Relaxed structures: Hg5Se4Te

In Hg5Se4Te, every Hg atom was replaced by Mg, Zn or Cd. Each began in the structure of Hg5Se4Te, and the atoms and the lattice relaxed within its symmetry.

Hg5Se4Te (I-4m2), relaxed in PBEsol+D3(BJ) (VASP):
{"group": "I-4m2", "cell": {"a": 4.369, "c": 30.507}, "sites": [["Hg", "2a", 0, 0, 0], ["Hg", "4e", 0, 0, 0.1946], ["Hg", "4e", 0, 0, 0.403], ["Se", "4f", 0, 0.5, 0.1457], ["Se", "4f", 0, 0.5, 0.5485], ["Te", "2d", 0, 0.5, 0.75]]}

Hg5Se4Te (I-4m2), relaxed in r2SCAN+rVV10 (VASP):
{"group": "I-4m2", "cell": {"a": 4.429, "c": 30.926}, "sites": [["Hg", "2a", 0, 0, 0], ["Hg", "4e", 0, 0, 0.1945], ["Hg", "4e", 0, 0, 0.4031], ["Se", "4f", 0, 0.5, 0.1455], ["Se", "4f", 0, 0.5, 0.5485], ["Te", "2d", 0, 0.5, 0.75]]}

Hg5Se4Te (I-4m2), relaxed in LDA (SIESTA):
{"group": "I-4m2", "cell": {"a": 4.392, "c": 29.255}, "sites": [["Hg", "2a", 0, 0, 0], ["Hg", "4e", 0, 0, 0.1939], ["Hg", "4e", 0, 0, 0.4035], ["Se", "4f", 0, 0.5, 0.145], ["Se", "4f", 0, 0.5, 0.5483], ["Te", "2d", 0, 0.5, 0.75]]}

Mg5Se4Te (I-4m2), relaxed in r2SCAN (VASP):
{"group": "I-4m2", "cell": {"a": 4.282, "c": 30.07}, "sites": [["Mg", "2a", 0, 0, 0], ["Mg", "4e", 0, 0, 0.1925], ["Mg", "4e", 0, 0, 0.4041], ["Se", "4f", 0, 0.5, 0.1441], ["Se", "4f", 0, 0.5, 0.548], ["Te", "2d", 0, 0.5, 0.75]]}

Mg5Se4Te (I-4m2), relaxed in PBEsol+D3(BJ) (VASP):
{"group": "I-4m2", "cell": {"a": 4.235, "c": 29.631}, "sites": [["Mg", "2a", 0, 0, 0], ["Mg", "4e", 0, 0, 0.1924], ["Mg", "4e", 0, 0, 0.4041], ["Se", "4f", 0, 0.5, 0.144], ["Se", "4f", 0, 0.5, 0.548], ["Te", "2d", 0, 0.5, 0.75]]}

Mg5Se4Te (I-4m2), relaxed in LDA (SIESTA):
{"group": "I-4m2", "cell": {"a": 4.25, "c": 29.937}, "sites": [["Mg", "2a", 0, 0, 0], ["Mg", "4e", 0, 0, 0.193], ["Mg", "4e", 0, 0, 0.4038], ["Se", "4f", 0, 0.5, 0.1445], ["Se", "4f", 0, 0.5, 0.5481], ["Te", "2d", 0, 0.5, 0.75]]}

Zn5Se4Te (I-4m2), relaxed in r2SCAN (VASP):
{"group": "I-4m2", "cell": {"a": 4.077, "c": 28.679}, "sites": [["Se", "4f", 0, 0.5, 0.145], ["Se", "4f", 0, 0.5, 0.5483], ["Te", "2d", 0, 0.5, 0.75], ["Zn", "2a", 0, 0, 0], ["Zn", "4e", 0, 0, 0.1937], ["Zn", "4e", 0, 0, 0.4035]]}

Zn5Se4Te (I-4m2), relaxed in PBEsol (Quantum ESPRESSO):
{"group": "I-4m2", "cell": {"a": 4.05, "c": 28.487}, "sites": [["Se", "4f", 0, 0.5, 0.1451], ["Se", "4f", 0, 0.5, 0.5483], ["Te", "2d", 0, 0.5, 0.75], ["Zn", "2a", 0, 0, 0], ["Zn", "4e", 0, 0, 0.1935], ["Zn", "4e", 0, 0, 0.4034]]}

Zn5Se4Te (I-4m2), relaxed in PBEsol+D3(BJ) (VASP):
{"group": "I-4m2", "cell": {"a": 4.013, "c": 28.217}, "sites": [["Se", "4f", 0, 0.5, 0.1451], ["Se", "4f", 0, 0.5, 0.5484], ["Te", "2d", 0, 0.5, 0.75], ["Zn", "2a", 0, 0, 0], ["Zn", "4e", 0, 0, 0.1936], ["Zn", "4e", 0, 0, 0.4033]]}

Zn5Se4Te (I-4m2), relaxed in LDA (SIESTA):
{"group": "I-4m2", "cell": {"a": 4.009, "c": 28.04}, "sites": [["Se", "4f", 0, 0.5, 0.1448], ["Se", "4f", 0, 0.5, 0.5483], ["Te", "2d", 0, 0.5, 0.75], ["Zn", "2a", 0, 0, 0], ["Zn", "4e", 0, 0, 0.1932], ["Zn", "4e", 0, 0, 0.4035]]}

Cd5Se4Te (I-4m2), relaxed in r2SCAN (VASP) (doubtful: two programs disagree under PBEsol):
{"group": "I-4m2", "cell": {"a": 4.41, "c": 30.958}, "sites": [["Cd", "2a", 0, 0, 0], ["Cd", "4e", 0, 0, 0.194], ["Cd", "4e", 0, 0, 0.4033], ["Se", "4f", 0, 0.5, 0.1452], ["Se", "4f", 0, 0.5, 0.5484], ["Te", "2d", 0, 0.5, 0.75]]}

Cd5Se4Te (I-4m2), relaxed in PBEsol+D3(BJ) (VASP):
{"group": "I-4m2", "cell": {"a": 4.329, "c": 30.345}, "sites": [["Cd", "2a", 0, 0, 0], ["Cd", "4e", 0, 0, 0.194], ["Cd", "4e", 0, 0, 0.4032], ["Se", "4f", 0, 0.5, 0.1453], ["Se", "4f", 0, 0.5, 0.5484], ["Te", "2d", 0, 0.5, 0.75]]}

Cd5Se4Te (I-4m2), relaxed in r2SCAN+rVV10 (VASP):
{"group": "I-4m2", "cell": {"a": 4.395, "c": 30.812}, "sites": [["Cd", "2a", 0, 0, 0], ["Cd", "4e", 0, 0, 0.1939], ["Cd", "4e", 0, 0, 0.4033], ["Se", "4f", 0, 0.5, 0.1452], ["Se", "4f", 0, 0.5, 0.5484], ["Te", "2d", 0, 0.5, 0.75]]}

Cd5Se4Te (I-4m2), relaxed in LDA (SIESTA):
{"group": "I-4m2", "cell": {"a": 4.312, "c": 30.032}, "sites": [["Cd", "2a", 0, 0, 0], ["Cd", "4e", 0, 0, 0.1938], ["Cd", "4e", 0, 0, 0.4033], ["Se", "4f", 0, 0.5, 0.1451], ["Se", "4f", 0, 0.5, 0.5484], ["Te", "2d", 0, 0.5, 0.75]]}

Cd5Se4Te (I-4m2), held on the lattice of Hg5Se4Te, relaxed in r2SCAN (VASP):
{"group": "I-4m2", "cell": {"a": 4.45, "c": 31.133}, "sites": [["Cd", "2a", 0, 0, 0], ["Cd", "4e", 0, 0, 0.194], ["Cd", "4e", 0, 0, 0.4033], ["Se", "4f", 0, 0.5, 0.1452], ["Se", "4f", 0, 0.5, 0.5484], ["Te", "2d", 0, 0.5, 0.75]]}

Cd5Se4Te (I-4m2), held on the lattice of Hg5Se4Te, relaxed in PBEsol+D3(BJ) (VASP):
{"group": "I-4m2", "cell": {"a": 4.369, "c": 30.508}, "sites": [["Cd", "2a", 0, 0, 0], ["Cd", "4e", 0, 0, 0.1941], ["Cd", "4e", 0, 0, 0.4032], ["Se", "4f", 0, 0.5, 0.1454], ["Se", "4f", 0, 0.5, 0.5484], ["Te", "2d", 0, 0.5, 0.75]]}

Cd5Se4Te (I-4m2), held on the lattice of Hg5Se4Te, relaxed in LDA (SIESTA):
{"group": "I-4m2", "cell": {"a": 4.393, "c": 29.243}, "sites": [["Cd", "2a", 0, 0, 0], ["Cd", "4e", 0, 0, 0.1934], ["Cd", "4e", 0, 0, 0.4036], ["Se", "4f", 0, 0.5, 0.1448], ["Se", "4f", 0, 0.5, 0.5482], ["Te", "2d", 0, 0.5, 0.75]]}
